Relaxed structures: ZrIBr2

In ZrIBr2, one I atom in 8 was replaced by Cl or Te. All runs used one cell of 32 atoms, in which the atoms and the lattice relaxed.

ZrIBr2 (Ama2), relaxed in rVV10 (our DFT code):
{"group": "Ama2", "cell": {"a": 6.347, "b": 6.786, "c": 12.363}, "sites": [["Br", "4b", 0.25, 0.1654, 0.8426], ["Br", "4b", 0.25, 0.1734, 0.4918], ["I", "4b", 0.25, 0.1874, 0.1694], ["Zr", "4a", 0, 0, 0.9996]]}

ZrIBr2 (Ama2), relaxed in HSE06+D3(BJ) (our DFT code):
{"group": "Ama2", "cell": {"a": 6.244, "b": 6.668, "c": 12.149}, "sites": [["Br", "4b", 0.25, 0.1655, 0.8434], ["Br", "4b", 0.25, 0.1746, 0.4919], ["I", "4b", 0.25, 0.1866, 0.1688], ["Zr", "4a", 0, 0, 0.9993]]}

ZrIBr2 (Ama2), relaxed in LDA (CP2K):
{"group": "Ama2", "cell": {"a": 6.182, "b": 6.62, "c": 12.123}, "sites": [["Br", "4b", 0.25, 0.1643, 0.8437], ["Br", "4b", 0.25, 0.1738, 0.4906], ["I", "4b", 0.25, 0.1887, 0.169], ["Zr", "4a", 0, 0, 0.0001]]}

Cl substituting for I in ZrIBr2 (Ama2), 1 in 8, relaxed in r2SCAN+D3(BJ) (our DFT code) (doubtful: the cells may differ in a second way, such as a distortion that only some of them made, so their differences needn't come from the stated change):
32
Lattice="-6.3436 6.8437 0.0239 6.3436 6.8437 0.0239 0 -0.0434 -12.4015" pbc="T T T"
Zr -3.095 6.769 -12.351
Zr -0.076 6.769 -12.351
Zr 3.246 6.778 -12.366
Zr 6.27 6.778 -12.366
Br 1.594 2.08 -12.309
Br 1.577 8.924 -12.285
Br -1.586 4.561 -12.213
Br -1.586 11.417 -12.226
Br -4.764 5.701 -10.475
Br 1.592 5.701 -10.475
Br 4.758 7.919 -10.454
Br -1.586 7.848 -10.4
I 1.527 2.219 -8.326
I 1.645 9.063 -8.302
I -1.586 11.541 -8.235
Cl -1.586 4.463 -7.872
Zr 0.059 3.425 -6.183
Zr 3.072 3.439 -6.234
Br -1.586 8.139 -6.182
Zr 0.1 10.283 -6.21
Zr 3.112 10.269 -6.159
Br -4.717 5.644 -6.137
Br 1.545 5.644 -6.137
Br 4.758 8.105 -6.069
Br 1.601 2.317 -4.287
Br -1.586 4.52 -4.29
Br 1.571 9.16 -4.263
Br -1.586 11.364 -4.341
I 4.758 8.087 -2.052
I -4.754 5.561 -2.008
I 1.582 5.561 -2.008
I -1.586 8.084 -2.037

Cl substituting for I in ZrIBr2 (Ama2), 1 in 8, relaxed in rVV10 (our DFT code):
32
Lattice="-6.329 6.776 0.0283 6.329 6.776 0.0283 0 -0.0514 -12.2747" pbc="T T T"
Br 1.597 2.151 -12.177
Zr -3.159 6.7 -12.215
Zr -0.005 6.7 -12.215
Zr 3.163 6.716 -12.233
Zr 0.002 13.492 -12.204
Br -1.582 4.479 -12.094
Br 1.568 8.927 -12.149
Br -1.582 11.275 -12.12
Br -4.754 5.606 -10.276
Br 1.589 5.606 -10.276
Br 4.747 7.871 -10.311
Br -1.582 7.782 -10.245
I 1.532 2.159 -8.266
I 1.633 8.935 -8.238
I -1.582 11.434 -8.212
Cl -1.582 4.449 -7.878
Zr 3.154 3.384 -6.158
Zr -3.151 3.382 -6.125
Zr -0.014 3.382 -6.125
Br -4.716 5.605 -6.084
Br 1.552 5.605 -6.084
Br -1.582 7.941 -6.097
Zr 0.011 10.16 -6.13
Br 4.747 7.929 -6.029
Br 1.585 2.258 -4.211
Br -1.582 4.527 -4.185
Br 1.58 9.034 -4.183
Br -1.582 11.275 -4.189
I -4.741 5.489 -2.054
I 1.577 5.489 -2.054
I 4.747 8.037 -2.061
I -1.582 8.027 -2.044

Cl substituting for I in ZrIBr2 (Ama2), 1 in 8, relaxed in HSE06+D3(BJ) (our DFT code) (doubtful: the cells may differ in a second way, such as a distortion that only some of them made, so their differences needn't come from the stated change):
32
Lattice="-6.2937 6.667 0.0269 6.2937 6.667 0.0269 0 -0.049 -12.016" pbc="T T T"
Zr -3.058 6.586 -11.951
Zr -0.089 6.586 -11.951
Zr 3.232 6.595 -11.969
Zr 6.209 6.595 -11.969
Br 1.584 2.055 -11.947
Br 1.563 8.722 -11.92
Br -1.573 11.071 -11.86
Br -1.573 4.392 -11.835
Br -4.727 5.518 -10.1
Br 1.58 5.518 -10.1
Br 4.72 7.743 -10.076
Br -1.573 7.65 -10.007
I 1.524 2.143 -8.104
I 1.623 8.81 -8.077
I -1.573 11.243 -8.007
Cl -1.573 4.365 -7.684
Zr 0.062 3.344 -5.994
Zr 3.042 3.345 -6.023
Br -4.688 5.539 -5.955
Br 1.541 5.539 -5.955
Br -1.573 7.885 -5.985
Zr 0.105 10.013 -5.996
Zr 3.084 10.011 -5.967
Br 4.72 7.863 -5.901
Br 1.574 2.225 -4.107
Br -1.573 4.438 -4.12
Br 1.573 8.893 -4.08
Br -1.573 11.093 -4.145
I -4.715 5.408 -1.98
I 1.568 5.408 -1.98
I -1.573 7.881 -2.012
I 4.72 7.887 -2.027

Cl substituting for I in ZrIBr2 (Ama2), 1 in 8, relaxed in LDA (CP2K):
32
Lattice="-6.1607 6.6176 0.0257 6.1607 6.6176 0.0257 0 -0.0464 -12.0333" pbc="T T T"
Zr -3.077 6.55 -11.982
Zr -0.003 6.55 -11.982
Zr 3.078 6.561 -11.997
Zr 0.003 13.179 -11.972
Br 1.551 2.103 -11.922
Br -1.54 4.386 -11.857
Br 1.53 8.72 -11.897
Br -1.54 11.018 -11.866
Br -4.627 5.488 -10.085
Br 1.546 5.488 -10.085
Br -1.54 7.606 -10.064
Br 4.621 7.682 -10.119
I 1.488 2.109 -8.103
I 1.593 8.727 -8.078
I -1.54 11.18 -8.054
Cl -1.54 4.347 -7.71
Zr -3.06 3.301 -6.007
Zr -0.02 3.301 -6.007
Zr 3.075 3.306 -6.046
Br -4.589 5.468 -5.956
Br 1.509 5.468 -5.956
Br -1.54 7.758 -5.981
Zr 0.006 9.924 -6.02
Br 4.621 7.742 -5.898
Br 1.551 2.213 -4.141
Br -1.54 4.414 -4.109
Br 1.529 8.83 -4.115
Br -1.54 11.005 -4.123
I -4.617 5.354 -2.011
I 1.536 5.354 -2.011
I -1.54 7.848 -2.002
I 4.621 7.854 -2.017

Te substituting for I in ZrIBr2 (Ama2), 1 in 8, relaxed in r2SCAN+D3(BJ) (our DFT code) (doubtful: the cells may differ in a second way, such as a distortion that only some of them made, so their differences needn't come from the stated change):
32
Lattice="-6.3358 6.8362 -0.0085 6.3358 6.8362 -0.0085 0 0.0155 -12.4697" pbc="T T T"
Zr -3.137 6.845 -12.475
Zr -0.031 6.845 -12.475
Zr 3.197 6.848 -12.476
Zr 6.306 6.848 -12.476
Br 1.584 2.175 -12.378
Br -1.584 4.661 -12.378
Br 1.584 9.011 -12.386
Br -1.584 11.496 -12.382
Br -4.753 5.747 -10.593
Br 1.585 5.747 -10.593
Br -1.584 7.957 -10.576
Br 4.752 7.958 -10.571
I 1.61 2.152 -8.285
Te -1.584 4.659 -8.287
I 1.558 8.988 -8.293
I -1.584 11.544 -8.311
Zr -3.106 3.481 -6.29
Zr -0.062 3.481 -6.29
Zr -3.155 10.268 -6.24
Zr -0.013 10.268 -6.24
Br -4.782 5.61 -6.103
Br 1.614 5.61 -6.103
Br -1.584 8.087 -6.142
Br 4.752 8.103 -6.067
Br 1.543 9.169 -4.353
Br 1.625 2.333 -4.345
Br -1.584 4.473 -4.27
Br -1.584 11.371 -4.325
I -4.753 5.583 -2.067
I 1.585 5.583 -2.067
I -1.584 8.082 -2.083
I 4.752 8.084 -2.082

Te substituting for I in ZrIBr2 (Ama2), 1 in 8, relaxed in rVV10 (our DFT code):
32
Lattice="-6.39 6.7706 -0.0073 6.39 6.7706 -0.0073 0 0.0133 -12.3581" pbc="T T T"
Zr -3.193 6.779 -12.364
Zr -0.002 6.779 -12.364
Zr 3.196 6.781 -12.363
Zr -0.001 13.552 -12.371
Br 1.597 2.214 -12.263
Br -1.598 4.578 -12.269
Br 1.598 8.985 -12.27
Br -1.598 11.345 -12.275
Br -4.792 5.655 -10.447
Br 1.597 5.655 -10.447
Br -1.598 7.907 -10.449
Br 4.793 7.909 -10.443
I 1.622 2.102 -8.253
Te -1.598 4.642 -8.26
I 1.573 8.872 -8.26
I -1.598 11.45 -8.275
Zr -3.133 3.448 -6.238
Zr -0.062 3.448 -6.238
Zr -3.189 10.164 -6.183
Zr -0.006 10.164 -6.183
Br -1.598 7.957 -6.082
Br -4.823 5.603 -6.043
Br 1.628 5.603 -6.043
Br 4.793 7.976 -6.011
Br 1.637 2.277 -4.26
Br 1.558 9.048 -4.267
Br -1.598 4.458 -4.19
Br -1.598 11.282 -4.242
I -4.794 5.504 -2.095
I 1.599 5.504 -2.095
I -1.598 8.026 -2.099
I 4.793 8.028 -2.096

Te substituting for I in ZrIBr2 (Ama2), 1 in 8, relaxed in HSE06+D3(BJ) (our DFT code) (doubtful: the cells may differ in a second way, such as a distortion that only some of them made, so their differences needn't come from the stated change):
32
Lattice="-6.2642 6.646 -0.0058 6.2642 6.646 -0.0058 0 0.0108 -12.088" pbc="T T T"
Zr -3.119 6.651 -12.08
Zr -0.013 6.651 -12.08
Zr 3.143 6.654 -12.08
Zr 6.253 6.654 -12.08
Br 1.566 2.164 -12.009
Br -1.566 4.489 -12.014
Br 1.566 8.81 -12.015
Br -1.566 11.133 -12.017
Br -4.697 5.544 -10.212
Br 1.565 5.544 -10.212
Br -1.566 7.766 -10.208
Br 4.698 7.765 -10.201
I 1.588 2.072 -8.078
Te -1.566 4.548 -8.082
I 1.544 8.718 -8.083
I -1.566 11.234 -8.098
Zr -3.072 3.383 -6.094
Zr -0.06 3.383 -6.094
Br -1.566 7.809 -5.964
Zr -3.12 9.977 -6.043
Zr -0.012 9.977 -6.043
Br -4.73 5.499 -5.926
Br 1.598 5.499 -5.926
Br 4.698 7.829 -5.885
Br 1.598 2.236 -4.161
Br 1.534 8.882 -4.167
Br -1.566 4.379 -4.09
Br -1.566 11.074 -4.138
I -1.566 7.864 -2.055
I 4.698 7.868 -2.05
I -4.699 5.417 -2.046
I 1.567 5.417 -2.046

Te substituting for I in ZrIBr2 (Ama2), 1 in 8, relaxed in LDA (CP2K):
32
Lattice="-6.227 6.6101 -0.0076 6.227 6.6101 -0.0076 0 0.0138 -12.1309" pbc="T T T"
Br 1.557 2.159 -12.022
Br -1.557 4.474 -12.022
Br 1.557 8.769 -12.03
Br -1.557 11.081 -12.033
Br -4.67 5.53 -10.272
Br 1.556 5.53 -10.272
Br -1.557 7.708 -10.271
Br 4.67 7.716 -10.27
I 1.577 2.045 -8.093
Te -1.557 4.54 -8.1
I 1.537 8.655 -8.1
I -1.557 11.189 -8.116
Zr 3.116 3.316 -6.072
Zr -3.058 3.364 -6.122
Zr -0.055 3.364 -6.122
Zr -0.002 9.926 -6.079
Br -1.557 7.778 -5.953
Br -4.695 5.468 -5.916
Br 1.581 5.468 -5.916
Br 4.67 7.791 -5.886
Br 1.59 2.231 -4.199
Br 1.523 8.841 -4.207
Br -1.557 11.008 -4.185
Br -1.557 4.342 -4.124
I -4.671 5.364 -2.052
I 1.557 5.364 -2.052
I -1.557 7.844 -2.057
I 4.67 7.844 -2.056
Zr -3.112 6.606 -0.014
Zr -0.002 6.606 -0.014
Zr 3.114 6.608 -0.014
Zr 0 13.218 -0.022
